Relaxed structures: Al5P2As3

In Al5P2As3, one As atom in 9 (site 1 of 3) was replaced by Se or Sn. All runs used one cell of 30 atoms, in which the atoms and the lattice relaxed.

Se substituting for As (site 1 of 3) in Al5P2As3 (R3m), 1 in 9, relaxed in r2SCAN (VASP):
30
Lattice="-0.0014 6.8398 -0.0126 5.9228 -3.4211 -0.0126 -1.9224 -1.1099 -16.1432" pbc="T T T"
Al 3.999 -4.462 -16.108
Al 1.968 -1.144 -16.094
Al 0.11 2.274 -16.108
As 2.015 -1.117 -13.682
As 0.023 2.305 -13.691
As 3.981 2.287 -13.704
Al 3.984 -2.267 -12.834
Al 2.003 1.164 -12.834
Al 0.039 4.583 -12.83
P 3.977 -2.266 -10.478
P 2.001 1.157 -10.478
P 0.031 4.578 -10.474
Al 0.03 0.02 -9.725
Al 3.98 0.018 -9.745
Al 2.006 3.435 -9.737
As 0.023 0.017 -7.269
As 3.967 0.01 -7.289
As 2 3.431 -7.282
Al 3.978 2.288 -6.453
Al 1.995 -1.129 -6.441
Al 0.022 2.302 -6.441
P 2.001 -1.125 -4.059
P 0.019 2.29 -4.054
P 3.966 2.29 -4.067
Al 0.028 4.577 -3.434
Al 3.97 -2.27 -3.345
Al 1.994 1.152 -3.345
As 3.945 -2.278 -0.884
As 1.974 1.135 -0.884
Se -0.002 4.559 -0.861

Se substituting for As (site 1 of 3) in Al5P2As3 (R3m), 1 in 9, relaxed in PBEsol (GPAW):
30
Lattice="-0.0017 6.8465 -0.0114 5.9284 -3.4248 -0.0114 -1.9288 -1.1136 -16.1577" pbc="T T T"
Al 3.997 -4.472 -16.122
Al 1.967 -1.147 -16.11
Al 0.103 2.274 -16.122
As 2.016 -1.118 -13.692
As 0.019 2.307 -13.699
As 3.983 2.286 -13.711
Al 3.985 -2.274 -12.84
Al 2 1.164 -12.84
Al 0.038 4.587 -12.836
P 3.979 -2.27 -10.481
P 2 1.157 -10.481
P 0.029 4.582 -10.477
Al 3.981 0.016 -9.755
Al 0.027 0.019 -9.734
Al 2.005 3.437 -9.745
As 0.02 0.017 -7.276
As 3.967 0.008 -7.295
As 2 3.432 -7.287
Al 3.98 2.288 -6.455
Al 1.993 -1.132 -6.443
Al 0.019 2.304 -6.443
P 2.002 -1.127 -4.061
P 0.016 2.291 -4.057
P 3.967 2.291 -4.068
Al 3.971 -2.274 -3.354
Al 1.993 1.152 -3.354
Al 0.025 4.58 -3.434
As 3.949 -2.281 -0.892
As 1.976 1.136 -0.892
Se -0.002 4.564 -0.866

Sn substituting for As (site 1 of 3) in Al5P2As3 (R3m), 1 in 9, relaxed in r2SCAN (VASP):
30
Lattice="-0.0001 6.8678 -0.0001 5.9476 -3.434 -0.0001 -1.9823 -1.1445 -16.3774" pbc="T T T"
Al 3.964 -4.477 -16.269
Al 1.896 -1.194 -16.269
Al 0.087 2.238 -16.269
As 1.966 -1.154 -13.82
As 0.018 2.278 -13.821
As 3.964 2.311 -13.821
Al 3.965 -2.279 -12.968
Al 1.992 1.14 -12.968
Al -0.009 4.573 -12.975
P 3.965 -2.282 -10.597
P 1.989 1.141 -10.597
P -0.006 4.575 -10.607
Al 0 -0.004 -9.858
Al 1.979 3.436 -9.858
Al 3.969 0.002 -9.842
As 0 -0.014 -7.404
As 3.978 0.007 -7.393
As 1.97 3.441 -7.404
Al 2 -1.135 -6.553
Al 0.002 2.267 -6.553
Al 3.947 2.302 -6.553
P 2.005 -1.132 -4.183
P 0.001 2.262 -4.183
P 3.942 2.303 -4.183
Al 0 4.578 -3.514
Al 3.965 -2.289 -3.396
Al 1.983 1.144 -3.396
As 3.964 -2.289 -0.881
As 1.983 1.144 -0.881
Sn 0 4.579 -0.928

Sn substituting for As (site 1 of 3) in Al5P2As3 (R3m), 1 in 9, relaxed in PBEsol (GPAW):
30
Lattice="0.0001 6.8696 -0.0001 5.9493 -3.4347 -0.0001 -1.9829 -1.1448 -16.3998" pbc="T T T"
Al 3.965 -4.483 -16.294
Al 1.902 -1.192 -16.293
Al 0.083 2.241 -16.294
As 1.966 -1.155 -13.84
As 0.019 2.277 -13.84
As 3.965 2.313 -13.84
Al 3.966 -2.278 -12.981
Al 1.993 1.139 -12.981
Al -0.01 4.574 -12.991
P 3.966 -2.282 -10.607
P 1.99 1.141 -10.607
P -0.007 4.576 -10.621
Al 0 -0.005 -9.875
Al 3.971 0.003 -9.854
Al 1.979 3.437 -9.875
As 0 -0.017 -7.416
As 3.981 0.009 -7.401
As 1.969 3.443 -7.416
Al 2.002 -1.134 -6.559
Al 0.003 2.265 -6.559
Al 3.946 2.305 -6.559
P 2.005 -1.132 -4.187
P 0.001 2.262 -4.187
P 3.943 2.304 -4.187
Al 0 4.579 -3.523
Al 3.966 -2.289 -3.4
Al 1.984 1.144 -3.4
As 3.965 -2.289 -0.888
As 1.983 1.144 -0.888
Sn 0.001 4.58 -0.936
